Relaxed structures: Cu2ZnSiSSe3

Films of Cu2ZnSiSSe3 with (010) faces were cut to different thicknesses. Each has the bulk's composition, and bare surfaces. Indices refer to the conventional cell of the ordered crystal (Cm). On the tetragonal axes of the simpler crystal in which S and Se aren't told apart, (010) is of the type {110}. The in-plane lattice was held at the bulk's, and all atoms relaxed.

Cu2ZnSiSSe3 (Cm), relaxed in PBEsol:
{"group": "Cm", "cell": {"a": 7.635, "b": 7.693, "c": 6.602, "beta": 124.92}, "sites": [["Cu", "4b", 0.0002, 0.2351, 0.9997], ["S", "2a", 0.3924, 0.5, 0.7589], ["Se", "2a", 0.3711, 0, 0.7729], ["Se", "4b", 0.3789, 0.2613, 0.2605], ["Si", "2a", 0.0014, 0, 0.518], ["Zn", "2a", 0.0154, 0.5, 0.5201]]}

Cu2ZnSiSSe3 (Cm), relaxed in r2SCAN+rVV10:
{"group": "Cm", "cell": {"a": 7.637, "b": 7.699, "c": 6.628, "beta": 124.8}, "sites": [["Cu", "4b", 0.0003, 0.2349, 0.9998], ["S", "2a", 0.3919, 0.5, 0.7557], ["Se", "2a", 0.3689, 0, 0.7704], ["Se", "4b", 0.3804, 0.2623, 0.2634], ["Si", "2a", 0.0016, 0, 0.5179], ["Zn", "2a", 0.0147, 0.5, 0.5198]]}

The (010) surface of Cu2ZnSiSSe3 (Cm), 3.8 Å film, relaxed in HSE06:
8
Lattice="6.7542 -0.0361 0 -2.2871 6.3087 0 0 0 16.6734" pbc="T T F"
Se 1.999 4.958 6.48
Cu 2.835 2.887 7.101
Se 1.139 0.244 8.337
S 4.163 1.614 8.337
Zn 3.743 5.081 8.337
Si 1.013 5.925 8.337
Cu 2.835 2.887 9.573
Se 1.999 4.958 10.193

The (010) surface of Cu2ZnSiSSe3 (Cm), 3.8 Å film, relaxed in PBEsol:
8
Lattice="6.6466 0.0001 0 -2.2173 6.2189 0 0 0 16.6734" pbc="T T F"
Se 1.969 4.884 6.454
Cu 2.855 2.897 7.135
Se 1.066 0.299 8.337
S 4.138 1.609 8.337
Zn 3.709 5 8.337
Si 0.999 5.836 8.337
Cu 2.855 2.897 9.539
Se 1.969 4.884 10.22

The (010) surface of Cu2ZnSiSSe3 (Cm), 3.8 Å film, relaxed in r2SCAN:
8
Lattice="6.6996 -0.017 0 -2.251 6.2651 0 0 0 16.6734" pbc="T T F"
Se 1.965 4.923 6.46
Cu 2.866 2.922 7.13
Se 1.09 0.249 8.337
S 4.152 1.619 8.337
Zn 3.737 4.999 8.337
Si 1.002 5.886 8.337
Cu 2.866 2.922 9.543
Se 1.965 4.923 10.213

The (010) surface of Cu2ZnSiSSe3 (Cm), 3.8 Å film, relaxed in r2SCAN+rVV10:
8
Lattice="6.6688 -0.0156 0 -2.2394 6.2376 0 0 0 16.6734" pbc="T T F"
Se 1.947 4.896 6.46
Cu 2.857 2.903 7.133
Se 1.079 0.271 8.337
S 4.155 1.613 8.337
Zn 3.72 4.977 8.337
Si 0.997 5.863 8.337
Cu 2.857 2.903 9.541
Se 1.947 4.896 10.214

The (010) surface of Cu2ZnSiSSe3 (Cm), 7.7 Å film, relaxed in HSE06:
16
Lattice="6.7542 -0.0361 0 -2.2871 6.3087 0 0 0 20.5203" pbc="T T F"
Se 2.065 5.666 6.241
Cu 2.517 3.611 7.083
Se -1.19 5.62 8.065
Si 1.061 6.179 8.132
S 3.303 2.092 8.407
Zn 5.272 3.324 8.839
Se 2.138 5.42 10.044
Cu 4.504 6.086 10.199
Cu 2.271 2.95 10.322
Se -0.096 2.284 10.476
Zn 3.038 0.188 11.681
S -1.217 5.265 12.113
Si 5.582 3.006 12.388
Se 3.331 2.448 12.455
Cu 0.283 0.475 13.438
Se -0.169 2.53 14.28

The (010) surface of Cu2ZnSiSSe3 (Cm), 7.7 Å film, relaxed in PBEsol:
16
Lattice="6.6466 0.0001 0 -2.2173 6.2189 0 0 0 20.5203" pbc="T T F"
Se 2.156 5.616 6.286
Cu 2.528 3.64 7.261
Se -1.179 5.57 8
Si 1.091 6.073 8.172
S 3.241 2.086 8.514
Zn 5.142 3.387 8.892
Se 2.131 5.305 10.113
Cu 4.447 5.959 10.126
Se -0.084 2.196 10.408
Cu 2.232 2.849 10.394
Zn 2.928 0.278 11.628
S -1.191 5.195 12.006
Si 5.523 2.963 12.348
Se 3.253 2.46 12.52
Cu 0.314 0.53 13.259
Se -0.059 2.506 14.234

The (010) surface of Cu2ZnSiSSe3 (Cm), 7.7 Å film, relaxed in r2SCAN:
16
Lattice="6.6996 -0.017 0 -2.251 6.2651 0 0 0 20.5203" pbc="T T F"
Se 2.089 5.626 6.254
Cu 2.507 3.619 7.171
Se -1.184 5.596 8.056
Si 1.078 6.129 8.149
S 3.279 2.095 8.443
Zn 5.213 3.35 8.857
Se 2.145 5.376 10.08
Cu 4.491 6.037 10.189
Cu 2.267 2.913 10.331
Se -0.079 2.252 10.44
Zn 2.988 0.226 11.663
S -1.196 5.236 12.077
Si 5.553 2.988 12.372
Se 3.291 2.455 12.464
Cu 0.283 0.495 13.35
Se -0.136 2.502 14.266

The (010) surface of Cu2ZnSiSSe3 (Cm), 7.7 Å film, relaxed in r2SCAN+rVV10:
16
Lattice="6.6688 -0.0156 0 -2.2394 6.2376 0 0 0 20.5203" pbc="T T F"
Se 2.108 5.618 6.27
Cu 2.496 3.61 7.194
Se -1.181 5.576 8.032
Si 1.077 6.101 8.158
S 3.257 2.086 8.468
Zn 5.184 3.348 8.86
Se 2.129 5.34 10.091
Cu 4.465 5.992 10.161
Se -0.085 2.229 10.43
Cu 2.25 2.881 10.359
Zn 2.969 0.237 11.66
S -1.197 5.212 12.052
Si 5.531 2.974 12.363
Se 3.273 2.449 12.488
Cu 0.282 0.499 13.327
Se -0.107 2.507 14.25

The (010) surface of Cu2ZnSiSSe3 (Cm), 11.5 Å film, relaxed in HSE06:
24
Lattice="6.7542 -0.0361 0 -2.2871 6.3087 0 0 0 24.3672" pbc="T T F"
Se 2.056 5.72 6.28
Cu 2.482 3.65 7.064
Se -1.198 5.669 8.073
Si 1.051 6.221 8.177
S 3.331 2.135 8.334
Zn 5.279 3.359 8.771
Cu 2.25 3.117 10.108
Se 2.111 5.521 10.115
Cu 4.507 6.048 10.214
Se -0.052 2.295 10.376
Se 3.386 2.444 12.184
Si 5.588 3.115 12.184
S -1.263 5.317 12.184
Zn 0.964 6.242 12.184
Se -0.052 2.295 13.991
Cu 4.507 6.048 14.153
Cu 2.25 3.117 14.259
Se 2.111 5.521 14.252
Zn 5.279 3.359 15.597
S 3.331 2.135 16.033
Si 1.051 6.221 16.19
Se -1.198 5.669 16.294
Cu 2.482 3.65 17.303
Se 2.056 5.72 18.087

The (010) surface of Cu2ZnSiSSe3 (Cm), 11.5 Å film, relaxed in PBEsol:
24
Lattice="6.6466 0.0001 0 -2.2173 6.2189 0 0 0 24.3672" pbc="T T F"
Se 2.071 5.629 6.308
Cu 2.384 3.687 7.344
Se -1.203 5.608 8.089
Si 1.067 6.105 8.217
S 3.324 2.116 8.391
Zn 5.184 3.388 8.882
Cu 2.259 3.103 10.092
Se 2.134 5.456 10.179
Cu 4.49 5.962 10.234
Se 0.019 2.226 10.366
Se 3.311 2.453 12.184
Si -1.102 3.09 12.184
S -1.235 5.279 12.184
Zn 0.95 6.198 12.184
Se 0.019 2.226 14.001
Cu 4.49 5.962 14.133
Se 2.134 5.456 14.188
Cu 2.259 3.103 14.275
Zn 5.184 3.388 15.485
S 3.324 2.116 15.976
Si 1.067 6.105 16.15
Se -1.203 5.608 16.279
Cu 2.384 3.687 17.023
Se 2.071 5.629 18.059

The (010) surface of Cu2ZnSiSSe3 (Cm), 11.5 Å film, relaxed in r2SCAN:
24
Lattice="6.6996 -0.017 0 -2.251 6.2651 0 0 0 24.3672" pbc="T T F"
Se 2.052 5.664 6.289
Cu 2.44 3.659 7.191
Se -1.199 5.641 8.09
Si 1.06 6.17 8.193
S 3.326 2.132 8.363
Zn 5.234 3.374 8.815
Cu 2.258 3.112 10.095
Se 2.123 5.489 10.147
Cu 4.5 6.007 10.229
Se -0.017 2.267 10.368
Se 3.347 2.449 12.184
Si 5.565 3.109 12.184
S -1.248 5.305 12.184
Zn 0.96 6.225 12.184
Se -0.017 2.267 13.999
Cu 4.5 6.007 14.138
Se 2.123 5.489 14.22
Cu 2.258 3.112 14.272
Zn 5.234 3.374 15.552
S 3.326 2.132 16.004
Si 1.06 6.17 16.174
Se -1.199 5.641 16.277
Cu 2.44 3.659 17.176
Se 2.052 5.664 18.079

The (010) surface of Cu2ZnSiSSe3 (Cm), 11.5 Å film, relaxed in r2SCAN+rVV10:
24
Lattice="6.6688 -0.0156 0 -2.2394 6.2376 0 0 0 24.3672" pbc="T T F"
Se 2.057 5.65 6.303
Cu 2.416 3.648 7.218
Se -1.2 5.621 8.089
Si 1.057 6.142 8.205
S 3.313 2.123 8.378
Zn 5.213 3.366 8.829
Cu 2.249 3.098 10.105
Se 2.113 5.466 10.159
Cu 4.483 5.972 10.232
Se -0.011 2.247 10.37
Se 3.328 2.439 12.184
Si 5.544 3.09 12.184
S -1.244 5.281 12.184
Zn 0.949 6.201 12.184
Se -0.011 2.247 13.997
Cu 4.483 5.972 14.135
Se 2.113 5.466 14.208
Cu 2.249 3.098 14.262
Zn 5.213 3.366 15.538
S 3.313 2.123 15.989
Si 1.057 6.142 16.162
Se -1.2 5.621 16.278
Cu 2.416 3.648 17.149
Se 2.057 5.65 18.064

The (010) surface of Cu2ZnSiSSe3 (Cm), 15.4 Å film, relaxed in HSE06:
32
Lattice="6.7542 -0.0361 0 -2.2871 6.3087 0 0 0 28.214" pbc="T T F"
Se 2.071 5.745 6.247
Cu 2.502 3.677 7.043
Se -1.188 5.676 8.027
Si 1.056 6.246 8.138
S 3.333 2.158 8.325
Zn 5.287 3.38 8.786
Cu 2.233 3.124 10.1
Se 2.117 5.531 10.067
Cu 4.502 6.075 10.151
Se -0.065 2.313 10.413
S -1.256 5.346 12.114
Zn 0.964 6.266 12.112
Se 3.37 2.461 12.183
Si 5.568 3.147 12.221
Cu 4.471 6.21 13.962
Se -0.093 2.369 14.051
Se 2.14 5.505 14.163
Cu 2.237 3.073 14.252
Si 3.334 0.011 15.993
Se -1.15 5.634 16.031
S 3.264 2.173 16.1
Zn 5.485 3.094 16.102
Se 2.168 5.449 17.801
Se -0.116 2.395 18.147
Cu 2.269 2.938 18.063
Cu 4.467 6.26 18.114
Zn 3.054 0.244 19.428
S -1.188 5.331 19.889
Si 5.576 3.074 20.076
Se 3.332 2.504 20.187
Cu 0.269 0.541 21.171
Se -0.162 2.609 21.967

The (010) surface of Cu2ZnSiSSe3 (Cm), 15.4 Å film, relaxed in PBEsol:
32
Lattice="6.6466 0.0001 0 -2.2173 6.2189 0 0 0 28.214" pbc="T T F"
Se 2.099 5.661 6.301
Cu 2.418 3.71 7.323
Se -1.191 5.618 8.051
Si 1.072 6.135 8.199
S 3.319 2.143 8.412
Zn 5.187 3.418 8.91
Cu 2.225 3.107 10.109
Se 2.14 5.463 10.153
Cu 4.483 5.982 10.183
Se -0.006 2.244 10.417
S -1.227 5.313 12.126
Se 3.29 2.457 12.199
Si 5.511 3.13 12.232
Zn 0.963 6.205 12.151
Cu 4.446 6.151 13.957
Se -0.041 2.315 14.076
Se 2.174 5.425 14.138
Cu 2.232 3.041 14.257
Si 3.296 0.02 15.982
Se -1.142 5.566 16.015
S 3.205 2.203 16.088
Zn 5.395 3.096 16.063
Se 2.208 5.353 17.797
Cu 2.269 2.873 18.032
Se -0.075 2.354 18.061
Cu -2.206 6.216 18.105
Zn 2.972 0.309 19.304
S -1.113 5.252 19.802
Si 5.504 3.026 20.015
Se 3.241 2.509 20.163
Cu 0.203 0.601 20.891
Se -0.116 2.551 21.913

The (010) surface of Cu2ZnSiSSe3 (Cm), 15.4 Å film, relaxed in r2SCAN:
32
Lattice="6.6996 -0.017 0 -2.251 6.2651 0 0 0 28.214" pbc="T T F"
Se 2.071 5.691 6.267
Cu 2.464 3.685 7.174
Se -1.189 5.65 8.051
Si 1.065 6.196 8.165
S 3.324 2.156 8.367
Zn 5.237 3.4 8.837
Cu 2.235 3.116 10.099
Se 2.129 5.498 10.111
Cu 4.495 6.029 10.176
Se -0.035 2.285 10.409
S -1.241 5.335 12.125
Zn 0.965 6.239 12.13
Se 3.33 2.459 12.191
Si 5.539 3.143 12.225
Cu 4.461 6.185 13.959
Se -0.065 2.345 14.064
Se 2.159 5.469 14.15
Cu 2.237 3.061 14.255
Si 3.315 0.019 15.989
Se -1.146 5.6 16.023
S 3.235 2.194 16.09
Zn 5.441 3.098 16.084
Se 2.189 5.409 17.805
Cu 2.271 2.905 18.038
Se -0.095 2.374 18.103
Cu -2.241 6.258 18.115
Zn 3.013 0.276 19.377
S -1.151 5.297 19.848
Si 5.541 3.055 20.05
Se 3.286 2.509 20.163
Cu 0.24 0.561 21.04
Se -0.153 2.567 21.947

The (010) surface of Cu2ZnSiSSe3 (Cm), 15.4 Å film, relaxed in r2SCAN+rVV10:
32
Lattice="6.6688 -0.0156 0 -2.2394 6.2376 0 0 0 28.214" pbc="T T F"
Se 2.082 5.68 6.29
Cu 2.444 3.675 7.208
Se -1.188 5.63 8.051
Si 1.064 6.17 8.183
S 3.309 2.149 8.394
Zn 5.216 3.393 8.858
Cu 2.222 3.101 10.123
Se 2.12 5.474 10.13
Cu 4.478 5.994 10.178
Se -0.032 2.264 10.419
S -1.236 5.313 12.123
Zn 0.957 6.214 12.138
Se 3.308 2.448 12.204
Si 5.516 3.126 12.232
Cu 4.443 6.158 13.951
Se -0.062 2.332 14.069
Se 2.153 5.443 14.145
Cu 2.228 3.047 14.263
Si 3.301 0.015 15.982
Se -1.146 5.575 16.01
S 3.218 2.186 16.091
Zn 5.411 3.087 16.076
Se 2.182 5.375 17.795
Cu 2.263 2.883 18.036
Se -0.095 2.363 18.084
Cu -2.232 6.228 18.091
Zn 3.001 0.282 19.356
S -1.145 5.275 19.82
Si 5.518 3.043 20.031
Se 3.266 2.503 20.163
Cu 0.229 0.564 21.006
Se -0.133 2.569 21.924
